Relaxed structures: InAlN2

In InAlN2, one In atom in 12 (site 1 of 2) was replaced by Si, Sc or Cd. All runs used one cell of 48 atoms, in which the atoms and the lattice relaxed.

InAlN2 (Pmm2), relaxed in r2SCAN:
{"group": "Pmm2", "cell": {"a": 3.289, "b": 10.143, "c": 4.598}, "sites": [["Al", "1d", 0.5, 0.5, 0.4903], ["Al", "2g", 0, 0.3511, 0.9953], ["In", "1a", 0, 0, 0.9934], ["In", "2h", 0.5, 0.1859, 0.496], ["N", "1b", 0, 0.5, 0.7289], ["N", "1c", 0.5, 0, 0.2839], ["N", "2g", 0, 0.1912, 0.7897], ["N", "2h", 0.5, 0.3577, 0.2207]]}

InAlN2 (Pmm2), relaxed in PBEsol:
{"group": "Pmm2", "cell": {"a": 3.289, "b": 10.117, "c": 4.602}, "sites": [["Al", "1d", 0.5, 0.5, 0.4914], ["Al", "2g", 0, 0.3508, 0.9959], ["In", "1a", 0, 0, 0.9936], ["In", "2h", 0.5, 0.1855, 0.4962], ["N", "1b", 0, 0.5, 0.7291], ["N", "1c", 0.5, 0, 0.2828], ["N", "2g", 0, 0.1905, 0.7885], ["N", "2h", 0.5, 0.3573, 0.221]]}

Si substituting for In (site 1 of 2) in InAlN2 (Pmm2), 1 in 12, relaxed in r2SCAN:
{"group": "Amm2", "cell": {"a": 10.002, "b": 13.067, "c": 9.232}, "sites": [["Al", "4c", 0.3448, 0, 0.9991], ["Al", "4c", 0.3502, 0, 0.502], ["Al", "4e", 0.5, 0.1247, 0.7564], ["Al", "4e", 0.5, 0.1253, 0.2527], ["Al", "8f", 0.3501, 0.248, 0.5024], ["In", "2a", 0, 0, 0.5015], ["In", "4d", 0, 0.2471, 0.0054], ["In", "8f", 0.1818, 0.1224, 0.2467], ["In", "8f", 0.1824, 0.1238, 0.7558], ["N", "2b", 0.5, 0, 0.1329], ["N", "2b", 0.5, 0, 0.6365], ["N", "4c", 0.1606, 0, 0.0847], ["N", "4c", 0.1907, 0, 0.6079], ["N", "4d", 0, 0.108, 0.8807], ["N", "4d", 0, 0.1287, 0.3603], ["N", "4e", 0.5, 0.2483, 0.6352], ["N", "8f", 0.1909, 0.2485, 0.609], ["N", "8f", 0.3558, 0.1236, 0.3862], ["N", "8f", 0.3563, 0.1256, 0.8921], ["Si", "2a", 0, 0, 0.9914]]}

Si substituting for In (site 1 of 2) in InAlN2 (Pmm2), 1 in 12, relaxed in PBEsol:
{"group": "Amm2", "cell": {"a": 9.984, "b": 13.072, "c": 9.232}, "sites": [["Al", "4c", 0.3446, 0, 0.9994], ["Al", "4c", 0.35, 0, 0.5017], ["Al", "4e", 0.5, 0.1247, 0.756], ["Al", "4e", 0.5, 0.1254, 0.252], ["Al", "8f", 0.3498, 0.2479, 0.5021], ["In", "2a", 0, 0, 0.5015], ["In", "4d", 0, 0.2472, 0.0051], ["In", "8f", 0.1816, 0.1224, 0.2465], ["In", "8f", 0.1822, 0.1237, 0.7559], ["N", "2b", 0.5, 0, 0.1328], ["N", "2b", 0.5, 0, 0.6364], ["N", "4c", 0.1607, 0, 0.0852], ["N", "4c", 0.1901, 0, 0.6084], ["N", "4d", 0, 0.1082, 0.8807], ["N", "4d", 0, 0.1285, 0.3606], ["N", "4e", 0.5, 0.2482, 0.6351], ["N", "8f", 0.1902, 0.2483, 0.6096], ["N", "8f", 0.3554, 0.1236, 0.3859], ["N", "8f", 0.3559, 0.1257, 0.8922], ["Si", "2a", 0, 0, 0.992]]}

Sc substituting for In (site 1 of 2) in InAlN2 (Pmm2), 1 in 12, relaxed in r2SCAN:
{"group": "Amm2", "cell": {"a": 10.156, "b": 13.133, "c": 9.16}, "sites": [["Al", "4c", 0.3509, 0, 0.5024], ["Al", "4c", 0.3513, 0, 0.0031], ["Al", "4e", 0.5, 0.1249, 0.2545], ["Al", "4e", 0.5, 0.1251, 0.7551], ["Al", "8f", 0.351, 0.2496, 0.5024], ["In", "2a", 0, 0, 0.5022], ["In", "4d", 0, 0.2493, 0.0031], ["In", "8f", 0.1851, 0.1244, 0.7538], ["In", "8f", 0.1864, 0.1243, 0.2502], ["N", "2b", 0.5, 0, 0.1355], ["N", "2b", 0.5, 0, 0.6355], ["N", "4c", 0.1897, 0, 0.1009], ["N", "4c", 0.1907, 0, 0.605], ["N", "4d", 0, 0.1197, 0.8634], ["N", "4d", 0, 0.1258, 0.3566], ["N", "4e", 0.5, 0.2498, 0.6354], ["N", "8f", 0.191, 0.249, 0.6055], ["N", "8f", 0.3575, 0.1248, 0.389], ["N", "8f", 0.3578, 0.1253, 0.8899], ["Sc", "2a", 0, 0, 0.0046]]}

Sc substituting for In (site 1 of 2) in InAlN2 (Pmm2), 1 in 12, relaxed in PBEsol:
{"group": "Amm2", "cell": {"a": 10.131, "b": 13.13, "c": 9.168}, "sites": [["Al", "4c", 0.3506, 0, 0.5021], ["Al", "4c", 0.351, 0, 0.0029], ["Al", "4e", 0.5, 0.1249, 0.2538], ["Al", "4e", 0.5, 0.1251, 0.7546], ["Al", "8f", 0.3507, 0.2496, 0.5021], ["In", "2a", 0, 0, 0.5022], ["In", "4d", 0, 0.2491, 0.003], ["In", "8f", 0.1846, 0.1243, 0.7538], ["In", "8f", 0.1859, 0.1242, 0.25], ["N", "2b", 0.5, 0, 0.1354], ["N", "2b", 0.5, 0, 0.6354], ["N", "4c", 0.1887, 0, 0.1011], ["N", "4c", 0.1901, 0, 0.6055], ["N", "4d", 0, 0.1193, 0.864], ["N", "4d", 0, 0.1259, 0.3573], ["N", "4e", 0.5, 0.2498, 0.6352], ["N", "8f", 0.1903, 0.2489, 0.6062], ["N", "8f", 0.357, 0.1248, 0.3888], ["N", "8f", 0.3573, 0.1252, 0.8898], ["Sc", "2a", 0, 0, 0.0047]]}

Cd substituting for In (site 1 of 2) in InAlN2 (Pmm2), 1 in 12, spin-polarized, relaxed in r2SCAN:
{"group": "Amm2", "cell": {"a": 10.186, "b": 13.081, "c": 9.21}, "sites": [["Al", "4c", 0.3518, 0, 0.5018], ["Al", "4c", 0.3524, 0, 0.0034], ["Al", "4e", 0.5, 0.1248, 0.255], ["Al", "4e", 0.5, 0.1251, 0.7543], ["Al", "8f", 0.3517, 0.2497, 0.0021], ["Cd", "2a", 0, 0, 0.0095], ["In", "2a", 0, 0, 0.506], ["In", "4d", 0, 0.2475, 0.0053], ["In", "8f", 0.1861, 0.1244, 0.2528], ["In", "8f", 0.187, 0.1249, 0.7522], ["N", "2b", 0.5, 0, 0.1357], ["N", "2b", 0.5, 0, 0.635], ["N", "4c", 0.1918, 0, 0.6041], ["N", "4c", 0.197, 0, 0.1078], ["N", "4d", 0, 0.1258, 0.3595], ["N", "4d", 0, 0.1275, 0.8505], ["N", "4e", 0.5, 0.2497, 0.1352], ["N", "8f", 0.1915, 0.2494, 0.1044], ["N", "8f", 0.3582, 0.1254, 0.3898], ["N", "8f", 0.3583, 0.1249, 0.8887]]}

Cd substituting for In (site 1 of 2) in InAlN2 (Pmm2), 1 in 12, spin-polarized, relaxed in PBEsol:
{"group": "Amm2", "cell": {"a": 10.154, "b": 13.08, "c": 9.223}, "sites": [["Al", "4c", 0.3514, 0, 0.5016], ["Al", "4c", 0.3519, 0, 0.0029], ["Al", "4e", 0.5, 0.1248, 0.2543], ["Al", "4e", 0.5, 0.1251, 0.7537], ["Al", "8f", 0.3513, 0.2497, 0.0019], ["Cd", "2a", 0, 0, 0.0088], ["In", "2a", 0, 0, 0.5058], ["In", "4d", 0, 0.2476, 0.005], ["In", "8f", 0.1855, 0.1244, 0.2525], ["In", "8f", 0.1863, 0.1249, 0.7524], ["N", "2b", 0.5, 0, 0.1355], ["N", "2b", 0.5, 0, 0.6348], ["N", "4c", 0.1911, 0, 0.6049], ["N", "4c", 0.1957, 0, 0.1079], ["N", "4d", 0, 0.1256, 0.36], ["N", "4d", 0, 0.1272, 0.8522], ["N", "4e", 0.5, 0.2497, 0.1351], ["N", "8f", 0.1908, 0.2495, 0.1051], ["N", "8f", 0.3576, 0.1253, 0.3896], ["N", "8f", 0.3578, 0.125, 0.8885]]}
